Relaxed structures: Au4InSnSb2

In Au4InSnSb2, one Au atom in 16 (next to 2 In, 2 Sb and 2 Sn) was replaced by Pd, Ag or Cd. All runs used one cell of 32 atoms, in which the atoms and the lattice relaxed.

Au4InSnSb2 (I4/mmm), relaxed in r2SCAN+rVV10:
{"group": "I4/mmm", "cell": {"a": 5.643, "c": 11.397}, "sites": [["Au", "4c", 0, 0.5, 0], ["Au", "4e", 0, 0, 0.2491], ["In", "2a", 0, 0, 0], ["Sb", "4d", 0, 0.5, 0.25], ["Sn", "2b", 0, 0, 0.5]]}

Au4InSnSb2 (I4/mmm), relaxed in HSE06:
{"group": "I4/mmm", "cell": {"a": 5.674, "c": 11.499}, "sites": [["Au", "4c", 0, 0.5, 0], ["Au", "4e", 0, 0, 0.2496], ["In", "2a", 0, 0, 0], ["Sb", "4d", 0, 0.5, 0.25], ["Sn", "2b", 0, 0, 0.5]]}

Au4InSnSb2 (I4/mmm), relaxed in HISS:
{"group": "I4/mmm", "cell": {"a": 5.659, "c": 11.478}, "sites": [["Au", "4c", 0, 0.5, 0], ["Au", "4e", 0, 0, 0.2491], ["In", "2a", 0, 0, 0], ["Sb", "4d", 0, 0.5, 0.25], ["Sn", "2b", 0, 0, 0.5]]}

Pd substituting for Au (next to 2 In, 2 Sb and 2 Sn) in Au4InSnSb2 (I4/mmm), 1 in 16, relaxed in r2SCAN:
{"group": "Fmmm", "cell": {"a": 11.324, "b": 11.337, "c": 22.866}, "sites": [["Au", "4b", 0, 0, 0.5], ["Au", "8e", 0.25, 0.25, 0], ["Au", "8f", 0.25, 0.25, 0.25], ["Au", "8i", 0, 0, 0.2477], ["Au", "16m", 0, 0.2498, 0.3747], ["Au", "16n", 0.2499, 0, 0.3755], ["In", "8c", 0, 0.25, 0.25], ["In", "8g", 0.2453, 0, 0], ["Pd", "4a", 0, 0, 0], ["Sb", "8i", 0, 0, 0.12], ["Sb", "8i", 0, 0, 0.375], ["Sb", "16j", 0.25, 0.25, 0.1252], ["Sn", "8d", 0.25, 0, 0.25], ["Sn", "8h", 0, 0.2443, 0]]}

Pd substituting for Au (next to 2 In, 2 Sb and 2 Sn) in Au4InSnSb2 (I4/mmm), 1 in 16, relaxed in PBEsol:
{"group": "Fmmm", "cell": {"a": 11.244, "b": 11.251, "c": 22.629}, "sites": [["Au", "4b", 0, 0, 0.5], ["Au", "8e", 0.25, 0.25, 0], ["Au", "8f", 0.25, 0.25, 0.25], ["Au", "8i", 0, 0, 0.2471], ["Au", "16m", 0, 0.2498, 0.3745], ["Au", "16n", 0.2499, 0, 0.3756], ["In", "8c", 0, 0.25, 0.25], ["In", "8g", 0.2455, 0, 0], ["Pd", "4a", 0, 0, 0], ["Sb", "8i", 0, 0, 0.12], ["Sb", "8i", 0, 0, 0.3744], ["Sb", "16j", 0.25, 0.25, 0.1251], ["Sn", "8d", 0.25, 0, 0.25], ["Sn", "8h", 0, 0.2444, 0]]}

Pd substituting for Au (next to 2 In, 2 Sb and 2 Sn) in Au4InSnSb2 (I4/mmm), 1 in 16, relaxed in r2SCAN+rVV10:
{"group": "Fmmm", "cell": {"a": 11.262, "b": 11.272, "c": 22.715}, "sites": [["Au", "4b", 0, 0, 0.5], ["Au", "8e", 0.25, 0.25, 0], ["Au", "8f", 0.25, 0.25, 0.25], ["Au", "8i", 0, 0, 0.2475], ["Au", "16m", 0, 0.2498, 0.3745], ["Au", "16n", 0.2499, 0, 0.3756], ["In", "8c", 0, 0.25, 0.25], ["In", "8g", 0.2454, 0, 0], ["Pd", "4a", 0, 0, 0], ["Sb", "8i", 0, 0, 0.1202], ["Sb", "8i", 0, 0, 0.3747], ["Sb", "16j", 0.25, 0.25, 0.1252], ["Sn", "8d", 0.25, 0, 0.25], ["Sn", "8h", 0, 0.2447, 0]]}

Pd substituting for Au (next to 2 In, 2 Sb and 2 Sn) in Au4InSnSb2 (I4/mmm), 1 in 16, relaxed in HSE06:
{"group": "Fmmm", "cell": {"a": 11.32, "b": 11.334, "c": 22.91}, "sites": [["Au", "4b", 0, 0, 0.5], ["Au", "8e", 0.25, 0.25, 0], ["Au", "8f", 0.25, 0.25, 0.25], ["Au", "8i", 0, 0, 0.247], ["Au", "16m", 0, 0.2499, 0.3748], ["Au", "16n", 0.2499, 0, 0.1245], ["In", "8c", 0, 0.25, 0.25], ["In", "8g", 0.2448, 0, 0], ["Pd", "4a", 0, 0, 0], ["Sb", "8i", 0, 0, 0.1194], ["Sb", "8i", 0, 0, 0.3751], ["Sb", "16j", 0.25, 0.25, 0.1254], ["Sn", "8d", 0.25, 0, 0.25], ["Sn", "8h", 0, 0.2436, 0]]}

Pd substituting for Au (next to 2 In, 2 Sb and 2 Sn) in Au4InSnSb2 (I4/mmm), 1 in 16, relaxed in HISS:
{"group": "Fmmm", "cell": {"a": 11.286, "b": 11.301, "c": 22.881}, "sites": [["Au", "4b", 0, 0, 0.5], ["Au", "8e", 0.25, 0.25, 0], ["Au", "8f", 0.25, 0.25, 0.25], ["Au", "8i", 0, 0, 0.2471], ["Au", "16m", 0, 0.25, 0.3745], ["Au", "16n", 0.2499, 0, 0.1242], ["In", "8c", 0, 0.25, 0.25], ["In", "8g", 0.2448, 0, 0], ["Pd", "4a", 0, 0, 0], ["Sb", "8i", 0, 0, 0.1194], ["Sb", "8i", 0, 0, 0.3756], ["Sb", "16j", 0.25, 0.25, 0.1256], ["Sn", "8d", 0.25, 0, 0.25], ["Sn", "8h", 0, 0.244, 0]]}

Ag substituting for Au (next to 2 In, 2 Sb and 2 Sn) in Au4InSnSb2 (I4/mmm), 1 in 16, relaxed in r2SCAN:
{"group": "Fmmm", "cell": {"a": 11.357, "b": 11.364, "c": 22.945}, "sites": [["Ag", "4a", 0, 0, 0], ["Au", "4b", 0, 0, 0.5], ["Au", "8e", 0.25, 0.25, 0], ["Au", "8f", 0.25, 0.25, 0.25], ["Au", "8i", 0, 0, 0.2499], ["Au", "16m", 0, 0.25, 0.1254], ["Au", "16n", 0.2499, 0, 0.1246], ["In", "8c", 0, 0.25, 0.25], ["In", "8g", 0.2476, 0, 0.5], ["Sb", "8i", 0, 0, 0.1275], ["Sb", "8i", 0, 0, 0.3733], ["Sb", "16j", 0.25, 0.25, 0.1247], ["Sn", "8d", 0.25, 0, 0.25], ["Sn", "8h", 0, 0.2457, 0.5]]}

Ag substituting for Au (next to 2 In, 2 Sb and 2 Sn) in Au4InSnSb2 (I4/mmm), 1 in 16, relaxed in PBEsol:
{"group": "Fmmm", "cell": {"a": 11.277, "b": 11.28, "c": 22.688}, "sites": [["Ag", "4a", 0, 0, 0], ["Au", "4b", 0, 0, 0.5], ["Au", "8e", 0.25, 0.25, 0], ["Au", "8f", 0.25, 0.25, 0.25], ["Au", "8i", 0, 0, 0.2499], ["Au", "16m", 0, 0.25, 0.3744], ["Au", "16n", 0.25, 0, 0.1245], ["In", "8c", 0, 0.25, 0.25], ["In", "8g", 0.2484, 0, 0.5], ["Sb", "8i", 0, 0, 0.1266], ["Sb", "8i", 0, 0, 0.3742], ["Sb", "16j", 0.25, 0.25, 0.1248], ["Sn", "8d", 0.25, 0, 0.25], ["Sn", "8h", 0, 0.2472, 0.5]]}

Ag substituting for Au (next to 2 In, 2 Sb and 2 Sn) in Au4InSnSb2 (I4/mmm), 1 in 16, relaxed in r2SCAN+rVV10:
{"group": "Fmmm", "cell": {"a": 11.293, "b": 11.302, "c": 22.785}, "sites": [["Ag", "4a", 0, 0, 0], ["Au", "4b", 0, 0, 0.5], ["Au", "8e", 0.25, 0.25, 0], ["Au", "8f", 0.25, 0.25, 0.25], ["Au", "8i", 0, 0, 0.2499], ["Au", "16m", 0, 0.25, 0.3744], ["Au", "16n", 0.2499, 0, 0.1245], ["In", "8c", 0, 0.25, 0.25], ["In", "8g", 0.2479, 0, 0.5], ["Sb", "8i", 0, 0, 0.1271], ["Sb", "8i", 0, 0, 0.3738], ["Sb", "16j", 0.25, 0.25, 0.1249], ["Sn", "8d", 0.25, 0, 0.25], ["Sn", "8h", 0, 0.2463, 0.5]]}

Ag substituting for Au (next to 2 In, 2 Sb and 2 Sn) in Au4InSnSb2 (I4/mmm), 1 in 16, relaxed in HSE06:
{"group": "Fmmm", "cell": {"a": 11.354, "b": 11.368, "c": 23.015}, "sites": [["Ag", "4a", 0, 0, 0], ["Au", "4b", 0, 0, 0.5], ["Au", "8e", 0.25, 0.25, 0], ["Au", "8f", 0.25, 0.25, 0.25], ["Au", "8i", 0, 0, 0.2503], ["Au", "16m", 0, 0.2499, 0.1254], ["Au", "16n", 0.2498, 0, 0.1247], ["In", "8c", 0, 0.25, 0.25], ["In", "8g", 0.2473, 0, 0.5], ["Sb", "8i", 0, 0, 0.1289], ["Sb", "8i", 0, 0, 0.373], ["Sb", "16j", 0.25, 0.25, 0.124], ["Sn", "8d", 0.25, 0, 0.25], ["Sn", "8h", 0, 0.245, 0.5]]}

Ag substituting for Au (next to 2 In, 2 Sb and 2 Sn) in Au4InSnSb2 (I4/mmm), 1 in 16, relaxed in HISS:
{"group": "Fmmm", "cell": {"a": 11.318, "b": 11.334, "c": 22.99}, "sites": [["Ag", "4a", 0, 0, 0], ["Au", "4b", 0, 0, 0.5], ["Au", "8e", 0.25, 0.25, 0], ["Au", "8f", 0.25, 0.25, 0.25], ["Au", "8i", 0, 0, 0.2504], ["Au", "16m", 0, 0.2499, 0.1257], ["Au", "16n", 0.2497, 0, 0.1244], ["In", "8c", 0, 0.25, 0.25], ["In", "8g", 0.2469, 0, 0.5], ["Sb", "8i", 0, 0, 0.1301], ["Sb", "8i", 0, 0, 0.3723], ["Sb", "16j", 0.25, 0.25, 0.1236], ["Sn", "8d", 0.25, 0, 0.25], ["Sn", "8h", 0, 0.2441, 0.5]]}

Cd substituting for Au (next to 2 In, 2 Sb and 2 Sn) in Au4InSnSb2 (I4/mmm), 1 in 16, relaxed in r2SCAN:
{"group": "Fmmm", "cell": {"a": 11.397, "b": 11.403, "c": 22.996}, "sites": [["Au", "4b", 0, 0, 0.5], ["Au", "8e", 0.25, 0.25, 0], ["Au", "8f", 0.25, 0.25, 0.25], ["Au", "8i", 0, 0, 0.2521], ["Au", "16m", 0, 0.2496, 0.1248], ["Au", "16n", 0.2496, 0, 0.1254], ["Cd", "4a", 0, 0, 0], ["In", "8d", 0.25, 0, 0.25], ["In", "8h", 0, 0.2418, 0.5], ["Sb", "8i", 0, 0, 0.1325], ["Sb", "8i", 0, 0, 0.3729], ["Sb", "16j", 0.25, 0.25, 0.1241], ["Sn", "8c", 0, 0.25, 0.25], ["Sn", "8g", 0.2401, 0, 0.5]]}

Cd substituting for Au (next to 2 In, 2 Sb and 2 Sn) in Au4InSnSb2 (I4/mmm), 1 in 16, relaxed in PBEsol:
{"group": "Fmmm", "cell": {"a": 11.311, "b": 11.312, "c": 22.754}, "sites": [["Au", "4b", 0, 0, 0.5], ["Au", "8e", 0.25, 0.25, 0], ["Au", "8f", 0.25, 0.25, 0.25], ["Au", "8i", 0, 0, 0.253], ["Au", "16m", 0, 0.2495, 0.1246], ["Au", "16n", 0.2495, 0, 0.1255], ["Cd", "4a", 0, 0, 0], ["In", "8d", 0.25, 0, 0.25], ["In", "8h", 0, 0.2429, 0.5], ["Sb", "8i", 0, 0, 0.1325], ["Sb", "8i", 0, 0, 0.3747], ["Sb", "16j", 0.25, 0.25, 0.1245], ["Sn", "8c", 0, 0.25, 0.25], ["Sn", "8g", 0.2411, 0, 0.5]]}

Cd substituting for Au (next to 2 In, 2 Sb and 2 Sn) in Au4InSnSb2 (I4/mmm), 1 in 16, relaxed in r2SCAN+rVV10:
{"group": "Fmmm", "cell": {"a": 11.329, "b": 11.334, "c": 22.84}, "sites": [["Au", "4b", 0, 0, 0.5], ["Au", "8e", 0.25, 0.25, 0], ["Au", "8f", 0.25, 0.25, 0.25], ["Au", "8i", 0, 0, 0.2524], ["Au", "16m", 0, 0.2496, 0.1246], ["Au", "16n", 0.2497, 0, 0.1256], ["Cd", "4a", 0, 0, 0], ["In", "8d", 0.25, 0, 0.25], ["In", "8h", 0, 0.2424, 0.5], ["Sb", "8i", 0, 0, 0.1323], ["Sb", "8i", 0, 0, 0.3738], ["Sb", "16j", 0.25, 0.25, 0.1243], ["Sn", "8c", 0, 0.25, 0.25], ["Sn", "8g", 0.2408, 0, 0.5]]}

Cd substituting for Au (next to 2 In, 2 Sb and 2 Sn) in Au4InSnSb2 (I4/mmm), 1 in 16, relaxed in HSE06:
{"group": "Fmmm", "cell": {"a": 11.381, "b": 11.392, "c": 23.14}, "sites": [["Au", "4b", 0, 0, 0.5], ["Au", "8e", 0.25, 0.25, 0], ["Au", "8f", 0.25, 0.25, 0.25], ["Au", "8i", 0, 0, 0.2526], ["Au", "16m", 0, 0.2495, 0.1248], ["Au", "16n", 0.2494, 0, 0.1252], ["Cd", "4a", 0, 0, 0], ["In", "8d", 0.25, 0, 0.25], ["In", "8h", 0, 0.2414, 0.5], ["Sb", "8i", 0, 0, 0.1343], ["Sb", "8i", 0, 0, 0.3718], ["Sb", "16j", 0.25, 0.25, 0.123], ["Sn", "8c", 0, 0.25, 0.25], ["Sn", "8g", 0.2395, 0, 0.5]]}

Cd substituting for Au (next to 2 In, 2 Sb and 2 Sn) in Au4InSnSb2 (I4/mmm), 1 in 16, relaxed in HISS:
{"group": "Fmmm", "cell": {"a": 11.333, "b": 11.353, "c": 23.202}, "sites": [["Au", "4b", 0, 0, 0.5], ["Au", "8e", 0.25, 0.25, 0], ["Au", "8f", 0.25, 0.25, 0.25], ["Au", "8i", 0, 0, 0.2513], ["Au", "16m", 0, 0.2497, 0.1245], ["Au", "16n", 0.2497, 0, 0.1253], ["Cd", "4a", 0, 0, 0], ["In", "8d", 0.25, 0, 0.25], ["In", "8h", 0, 0.2411, 0.5], ["Sb", "8i", 0, 0, 0.1344], ["Sb", "8i", 0, 0, 0.369], ["Sb", "16j", 0.25, 0.25, 0.1213], ["Sn", "8c", 0, 0.25, 0.25], ["Sn", "8g", 0.2395, 0, 0.5]]}
